Crystal record: Ba4SnGeP4 (P21)

Ba4SnGeP4 was derived from Ba2GeP2 (P21/c) by replacing 50% of the Ge by Sn in an ordered pattern.

r2SCAN: meta-GGA DFT (VASP), gave the structure
HSE06: hybrid DFT (VASP), at the r2SCAN geometry
PBEsol: plane-wave DFT (GPAW), relaxed for itself

Computing times, on virtual CPUs of a shared Intel Xeon server
Method | k-points | One run
r2SCAN (VASP) | 3×3×3 | not given
r2SCAN (GPAW) | 3×3×3 | 27 min on 8 CPUs
PBEsol (GPAW) | 3×3×3 | 4.2 min on 8 CPUs
GLLB-SC (GPAW) | 3×3×3 | 13 min on 2 CPUs
rMS-RPBEl (VASP) | 3×3×3 | not given
r2SCAN0 (VASP) | 2×1×2 | not given
HSE06 (VASP) | 2×1×2 | not given
One run is the wall time to compute the 20-atom cell from scratch, at fixed geometry with those k-points, plus any analysis of its bands, orbitals and charges, which differs between methods.

The formation energy's elemental references include orthorhombic P.

Method | Band gap (eV) | Formation energy (eV/atom) | Volume per atom (Å³) | Harmonic-mean electron mass (m_e)
r2SCAN | 0.68 | −1.018 | 31.04 | 0.586
HSE06 | 0.94 | n/a | n/a | n/a
PBEsol | 0.52 | −0.861 | 29.82 | n/a

In r2SCAN the gap is indirect. r2SCAN0 typically makes a semiconductor's gap 0.7 eV too wide. The hybrid r2SCAN0 in the program VASP disagrees on the band gap, giving 1.55 eV.

At 0 K, the machine-learned potential PET-MAD-S 1.6 finds no imaginary vibration in a supercell of 80 atoms. Its r2SCAN energy of mixing from Ba2GeP2 and Ba2SnP2 in the P21/c structure is +7 meV/atom.

The crystal is monoclinic, P21 (No. 4), with a = 7.627 Å, b = 9.694 Å, c = 8.709 Å, β = 105.4°. Its sites are P 2a (0.405, 0.402, 0.236), 2a (0.908, 0.114, 0.221), 2a (0.409, 0.898, 0.238), 2a (0.073, 0.098, 0.752); Sn 2a (0.267, 0.457, 0.651); Ge 2a (0.226, 0.536, 0.351); Ba 2a (0.007, 0.865, 0.008), 2a (0.514, 0.640, 0.015), 2a (0.161, 0.833, 0.531), 2a (0.346, 0.158, 0.467).